Crystal record: ZrVC (P3m1)

ZrVC was derived from TiVC (P3m1) by replacing Ti by Zr.

Method
Our DFT code relaxed the cell in r2SCAN, with our DFT code's soft PAW datasets, plane waves to 500 eV, Gaussian smearing of 0.1 eV. A copy was also relaxed with the hybrid HSE06 (our DFT code).

Computing times, on virtual CPUs of a shared AMD EPYC server
Method | k-points | One run
r2SCAN (our DFT code) | 14×14×8 | 42 s on 1 CPU
r2SCAN (VASP) | 14×14×8 | not given
SCAN (GPAW) | 14×14×8 | not given
MS1 (VASP) | 14×14×8 | not given
HSE06 (our DFT code) | 11×11×7 | 44 s on 2 CPUs
HSE12 (our DFT code) | 11×11×7 | 54 s on 2 CPUs
RPA@r2SCAN (VASP) | n/a | not given
PBEsol+DMFT (w2dynamics) | 24×24×12 | not given
One run is the wall time to compute the 3-atom cell from scratch, at fixed geometry with those k-points, plus any analysis of its bands, orbitals and charges, which differs between methods. The RPA's time for a cell covers about twenty starts of its program, on the primitive cell and several k-meshes, which count as one run. DMFT's k-points and times are for primitive cells, which can have fewer atoms, and one run covers its bands and all the iterations of its loop.

The formation energy's elemental references include diamond-cubic C. The plasma energy is the unscreened one, from the bands' slopes on the Fermi surface, which was sampled on a fine grid of its own, and not on the k-mesh. It is not the plasmon's energy, which is shifted by transitions between bands. Among metals that have been measured, Drude fits to optical data mostly come within 10% of such values for simple and noble metals. They are up to about 40% lower for transition metals and their compounds, and lower still for strongly correlated ones. The mean over directions is a root mean square. The product ρλ of resistivity and mean free path follows from the Fermi surface alone, which was sampled on a fine grid of its own, and not on the k-mesh. It assumes one mean free path λ for all electrons, and gives neither ρ nor λ by itself. The smaller it is, the less resistivity a thin film's or wire's surfaces add. As a guide to real films it is rough: among metals that have been measured, fits to resistivity against thickness match it for some, and are larger for most, at times tenfold. The mean over directions is a harmonic one. HSE06 tends to make a metal's bands too wide and its moments too large, so a GGA is often nearer to measurement.

Structure
The crystal is trigonal, P3m1 (No. 156), with a = 3.111 Å, c = 4.962 Å. Its sites are C 1c (2/3, 1/3, 0.285); Zr 1a (0, 0, 0.994); V 1b (1/3, 2/3, 0.486).

Properties
Property | r2SCAN | HSE06
Formation energy (eV/atom) | −0.486 | −0.482
Volume per atom (Å³) | 13.86 | 13.63
Drude plasma energy (mean over directions), in eV | 3.95 | n/a
Resistivity times mean free path, ρλ (mean over directions), in 10⁻¹⁶ Ω m² | 8.27 | n/a

It has no band gap in r2SCAN, and the states at the Fermi level are mainly V d and Zr d. It has none in HSE06 or HSE12 either. Dynamical mean-field theory (PBEsol+DMFT in w2dynamics; U = 4.9 eV and J = 0.64 eV on V d) describes the paramagnet at 600 K. Such results depend on U and J. The paramagnet is a Fermi liquid. It has a mass enhancement of 1.2 and no large unscreened d moment.

Stability
At 0 K, r2SCAN finds no imaginary vibration at the zone centre, though PBEsol in our DFT code finds it unstable against strain. The RPA's numerical error is about 5 meV per atom in a crystal with a clear gap and 15 in one without, or at times three times that, so it doesn't resolve smaller differences. In RPA@r2SCAN (VASP), at the r2SCAN geometry, this crystal's formation energy from the elements is −0.438 eV/atom.